Relaxed structures: Ru4RhAl5

Films of Ru4RhAl5 were cut with (110) or (101) faces. Each has the bulk's composition, and bare surfaces. Indices refer to the conventional cell of the ordered crystal (P4/m). On the cubic axes of the simpler crystal in which Ru and Rh aren't told apart, (110) is of the type {310} and (101) is of the type {521}. The in-plane lattice was held at the bulk's, and all atoms relaxed.

Ru4RhAl5 (P4/m), relaxed in PBEsol:
{"group": "P4/m", "cell": {"a": 6.661, "c": 2.966}, "sites": [["Al", "1c", 0.5, 0.5, 0], ["Al", "4j", 0.1004, 0.6979, 0], ["Rh", "1b", 0, 0, 0.5], ["Ru", "4k", 0.1997, 0.3991, 0.5]]}

The (110) surface of Ru4RhAl5 (P4/m), 9.4 Å film, relaxed in r2SCAN:
20
Lattice="2.9733 0 0 0 9.437 0 0 0 21.5015" pbc="T T F"
Ru 1.487 0.75 6.629
Al 0 5.92 6.675
Al 0 2.683 7.465
Ru 1.487 7.721 7.461
Rh 1.487 4.685 8.243
Al 0 0.058 8.557
Al 0 6.663 9.329
Ru 1.487 1.933 9.368
Al 0 3.789 10.254
Ru 1.487 8.494 10.363
Ru 1.487 5.661 11.138
Al 0 0.93 11.248
Ru 1.487 2.786 12.134
Al 0 7.493 12.172
Al 0 4.66 12.944
Rh 1.487 0.033 13.259
Al 0 2.035 14.037
Ru 1.487 6.434 14.041
Al 0 8.236 14.826
Ru 1.487 3.968 14.872

The (110) surface of Ru4RhAl5 (P4/m), 9.4 Å film, relaxed in PBEsol:
20
Lattice="2.9657 0 0 0 9.4198 0 0 0 21.5015" pbc="T T F"
Ru 1.483 0.749 6.661
Al 0 5.898 6.663
Al 0 2.699 7.446
Ru 1.483 7.703 7.453
Rh 1.483 4.678 8.257
Al 0 0.044 8.569
Al 0 6.641 9.317
Ru 1.483 1.926 9.369
Al 0 3.785 10.251
Ru 1.483 8.467 10.364
Ru 1.483 5.663 11.137
Al 0 0.924 11.25
Ru 1.483 2.784 12.132
Al 0 7.488 12.185
Al 0 4.666 12.933
Rh 1.483 0.032 13.245
Ru 1.483 6.427 14.048
Al 0 2.011 14.055
Ru 1.483 3.961 14.84
Al 0 8.232 14.838

The (101) surface of Ru4RhAl5 (P4/m), 10.8 Å film, relaxed in r2SCAN:
40
Lattice="6.673 0 0 0 7.3055 0 0 0 23.2929" pbc="T T F"
Al 1.967 0.368 6.686
Ru 5.19 4.429 6.66
Al 5.93 1.896 7.117
Ru 2.804 5.374 7.085
Rh 6.627 6.651 7.586
Al 3.391 2.961 7.67
Ru 4.026 0.561 8.04
Al 0.677 4.288 8.107
Ru 1.323 1.849 8.547
Al 4.649 5.494 8.789
Ru 5.351 3.067 9.242
Al 1.999 6.688 9.221
Al 6.017 0.639 9.736
Ru 2.639 4.251 9.754
Al 3.339 1.813 10.246
Rh 0.009 5.483 10.327
Al 0.675 3.015 10.807
Ru 4.021 6.736 10.857
Ru 1.334 0.613 11.369
Al 4.623 4.277 11.384
Ru 5.339 1.858 11.924
Al 2.05 5.5 11.909
Ru 2.652 3.041 12.435
Al 5.998 6.762 12.486
Al 3.334 0.658 13.047
Rh 6.664 4.294 12.966
Ru 4.034 5.525 13.539
Al 0.656 1.833 13.557
Al 4.674 3.089 14.072
Ru 1.322 6.709 14.051
Al 2.024 4.283 14.504
Ru 5.35 0.622 14.746
Al 5.996 5.488 15.186
Ru 2.647 1.91 15.253
Al 3.282 6.815 15.623
Rh 0.046 3.126 15.707
Al 0.743 0.575 16.176
Ru 3.869 4.403 16.208
Al 4.706 2.103 16.607
Ru 1.483 5.348 16.633

The (101) surface of Ru4RhAl5 (P4/m), 10.8 Å film, relaxed in PBEsol:
40
Lattice="6.6608 0 0 0 7.2912 0 0 0 23.2929" pbc="T T F"
Al 1.963 0.373 6.683
Ru 5.161 4.428 6.704
Al 5.914 1.864 7.099
Ru 2.83 5.377 7.126
Al 3.355 2.934 7.642
Rh 6.614 6.633 7.591
Ru 4.012 0.553 8.059
Al 0.694 4.272 8.085
Ru 1.309 1.835 8.572
Al 4.661 5.502 8.826
Ru 5.336 3.063 9.219
Al 1.99 6.683 9.236
Al 6.002 0.631 9.74
Ru 2.642 4.243 9.748
Al 3.332 1.808 10.239
Rh 0.017 5.472 10.331
Al 0.665 3.015 10.803
Ru 4.007 6.724 10.881
Ru 1.332 0.615 11.384
Al 4.625 4.268 11.379
Ru 5.329 1.851 11.909
Al 2.036 5.489 11.914
Ru 2.654 3.034 12.412
Al 5.996 6.742 12.49
Rh 6.643 4.286 12.962
Al 3.329 0.659 13.053
Ru 4.018 5.514 13.545
Al 0.659 1.836 13.553
Al 4.671 3.075 14.057
Ru 1.324 6.694 14.074
Al 2 4.255 14.467
Ru 5.352 0.632 14.721
Ru 2.649 1.914 15.234
Al 5.967 5.485 15.208
Rh 0.047 3.124 15.702
Al 3.306 6.824 15.651
Al 0.747 0.602 16.194
Ru 3.831 4.381 16.167
Al 4.698 2.094 16.61
Ru 1.499 5.329 16.589
